Relaxed structures: SiC

In SiC, one Si atom in 16 (site 2 of 2) was replaced by Mn, Cd or Au. All runs used one cell of 32 atoms, in which the atoms and the lattice relaxed.

Mn substituting for Si (site 2 of 2) in SiC (P63mc), 1 in 16, spin-polarized, relaxed in r2SCAN (VASP):
{"group": "P3m1", "cell": {"a": 6.169, "c": 10.116}, "sites": [["C", "1a", 0, 0, 0.5542], ["C", "1b", "1/3", "2/3", 0.3127], ["C", "1b", "1/3", "2/3", 0.8124], ["C", "1c", "2/3", "1/3", 0.0643], ["C", "3d", 0.1669, 0.3338, 0.0622], ["C", "3d", 0.3339, 0.1669, 0.3121], ["C", "3d", 0.3452, 0.1726, 0.8155], ["C", "3d", 0.5001, 0.0001, 0.5613], ["Mn", "1a", 0, 0, 0.7503], ["Si", "1b", "1/3", "2/3", 0.4995], ["Si", "1b", "1/3", "2/3", 0.9998], ["Si", "1c", "2/3", "1/3", 0.2506], ["Si", "3d", 0.0016, 0.5008, 0.7487], ["Si", "3d", 0.1668, 0.3335, 0.2501], ["Si", "3d", 0.3338, 0.1669, 0.4994], ["Si", "3d", 0.3338, 0.1669, 0.0015]]}

Mn substituting for Si (site 2 of 2) in SiC (P63mc), 1 in 16, spin-polarized, relaxed in PBEsol (VASP):
{"group": "P3m1", "cell": {"a": 6.168, "c": 10.107}, "sites": [["C", "1a", 0, 0, 0.5575], ["C", "1b", "1/3", "2/3", 0.3126], ["C", "1b", "1/3", "2/3", 0.8126], ["C", "1c", "2/3", "1/3", 0.0634], ["C", "3d", 0.0001, 0.5, 0.5613], ["C", "3d", 0.1669, 0.3338, 0.0622], ["C", "3d", 0.3335, 0.1668, 0.3124], ["C", "3d", 0.3406, 0.1703, 0.8142], ["Mn", "1a", 0, 0, 0.7505], ["Si", "1b", "1/3", "2/3", 0.4994], ["Si", "1b", "1/3", "2/3", 0.9999], ["Si", "1c", "2/3", "1/3", 0.2506], ["Si", "3d", 0.0022, 0.5011, 0.7485], ["Si", "3d", 0.1667, 0.3335, 0.2501], ["Si", "3d", 0.3329, 0.1665, 0.001], ["Si", "3d", 0.334, 0.167, 0.5]]}

Cd substituting for Si (site 2 of 2) in SiC (P63mc), 1 in 16, spin-polarized, relaxed in r2SCAN (VASP):
{"group": "P3m1", "cell": {"a": 6.195, "c": 10.247}, "sites": [["C", "1a", 0, 0, 0.5361], ["C", "1b", "1/3", "2/3", 0.3132], ["C", "1b", "1/3", "2/3", 0.8124], ["C", "1c", "2/3", "1/3", 0.07], ["C", "3d", 0.1671, 0.3342, 0.0626], ["C", "3d", 0.3363, 0.1682, 0.3101], ["C", "3d", 0.3758, 0.1879, 0.8245], ["C", "3d", 0.5004, 0.0009, 0.5613], ["Cd", "1a", 0, 0, 0.7439], ["Si", "1b", "1/3", "2/3", 0.0001], ["Si", "1b", "1/3", "2/3", 0.4997], ["Si", "1c", "2/3", "1/3", 0.2505], ["Si", "3d", 0.0014, 0.5007, 0.7478], ["Si", "3d", 0.1669, 0.3337, 0.2502], ["Si", "3d", 0.3328, 0.1664, 0.4951], ["Si", "3d", 0.3383, 0.1691, 0.0053]]}

Cd substituting for Si (site 2 of 2) in SiC (P63mc), 1 in 16, spin-polarized, relaxed in PBEsol (VASP):
{"group": "P3m1", "cell": {"a": 6.197, "c": 10.248}, "sites": [["C", "1a", 0, 0, 0.5369], ["C", "1b", "1/3", "2/3", 0.3132], ["C", "1b", "1/3", "2/3", 0.8124], ["C", "1c", "2/3", "1/3", 0.0699], ["C", "3d", 0.1671, 0.3342, 0.0626], ["C", "3d", 0.336, 0.168, 0.3102], ["C", "3d", 0.3746, 0.1873, 0.8241], ["C", "3d", 0.5004, 0.0008, 0.5613], ["Cd", "1a", 0, 0, 0.7444], ["Si", "1b", "1/3", "2/3", 0.4996], ["Si", "1b", "1/3", "2/3", 0.9999], ["Si", "1c", "2/3", "1/3", 0.2507], ["Si", "3d", 0.0017, 0.5008, 0.7475], ["Si", "3d", 0.1669, 0.3337, 0.2501], ["Si", "3d", 0.3335, 0.1667, 0.4953], ["Si", "3d", 0.3381, 0.169, 0.0051]]}

Au substituting for Si (site 2 of 2) in SiC (P63mc), 1 in 16, relaxed in r2SCAN (VASP):
{"group": "P3m1", "cell": {"a": 6.188, "c": 10.222}, "sites": [["Au", "1a", 0, 0, 0.7472], ["C", "1a", 0, 0, 0.5381], ["C", "1b", "1/3", "2/3", 0.3129], ["C", "1b", "1/3", "2/3", 0.8124], ["C", "1c", "2/3", "1/3", 0.0695], ["C", "3d", 0.1671, 0.3341, 0.0625], ["C", "3d", 0.3355, 0.1677, 0.3106], ["C", "3d", 0.3707, 0.1853, 0.8227], ["C", "3d", 0.5003, 0.0006, 0.5612], ["Si", "1b", "1/3", "2/3", 0.4993], ["Si", "1b", "1/3", "2/3", 0.9999], ["Si", "1c", "2/3", "1/3", 0.2506], ["Si", "3d", 0.0022, 0.5011, 0.7475], ["Si", "3d", 0.1669, 0.3338, 0.25], ["Si", "3d", 0.3344, 0.1672, 0.4961], ["Si", "3d", 0.3372, 0.1686, 0.0048]]}

Au substituting for Si (site 2 of 2) in SiC (P63mc), 1 in 16, relaxed in PBEsol (VASP):
{"group": "P3m1", "cell": {"a": 6.19, "c": 10.217}, "sites": [["Au", "1a", 0, 0, 0.7483], ["C", "1a", 0, 0, 0.5401], ["C", "1b", "1/3", "2/3", 0.3128], ["C", "1b", "1/3", "2/3", 0.8124], ["C", "1c", "2/3", "1/3", 0.0693], ["C", "3d", 0.1671, 0.3341, 0.0625], ["C", "3d", 0.3351, 0.1675, 0.3109], ["C", "3d", 0.3688, 0.1844, 0.822], ["C", "3d", 0.5002, 0.0004, 0.5611], ["Si", "1b", "1/3", "2/3", 0.4991], ["Si", "1b", "1/3", "2/3", 0.9997], ["Si", "1c", "2/3", "1/3", 0.2508], ["Si", "3d", 0.0025, 0.5013, 0.7472], ["Si", "3d", 0.1669, 0.3338, 0.2499], ["Si", "3d", 0.3349, 0.1674, 0.4965], ["Si", "3d", 0.3369, 0.1684, 0.0045]]}

Au substituting for Si (site 2 of 2) in SiC (P63mc), 1 in 16, relaxed in SG4 (VASP):
{"group": "P3m1", "cell": {"a": 6.171, "c": 10.187}, "sites": [["Au", "1a", 0, 0, 0.7484], ["C", "1a", 0, 0, 0.54], ["C", "1b", "1/3", "2/3", 0.3128], ["C", "1b", "1/3", "2/3", 0.8125], ["C", "1c", "2/3", "1/3", 0.0694], ["C", "3d", 0.1671, 0.3342, 0.0625], ["C", "3d", 0.335, 0.1675, 0.3108], ["C", "3d", 0.3691, 0.1846, 0.8221], ["C", "3d", 0.5002, 0.0004, 0.5611], ["Si", "1b", "1/3", "2/3", 0.499], ["Si", "1b", "1/3", "2/3", 0.9997], ["Si", "1c", "2/3", "1/3", 0.2508], ["Si", "3d", 0.0027, 0.5013, 0.7471], ["Si", "3d", 0.1669, 0.3338, 0.2499], ["Si", "3d", 0.335, 0.1675, 0.4964], ["Si", "3d", 0.3369, 0.1684, 0.0046]]}
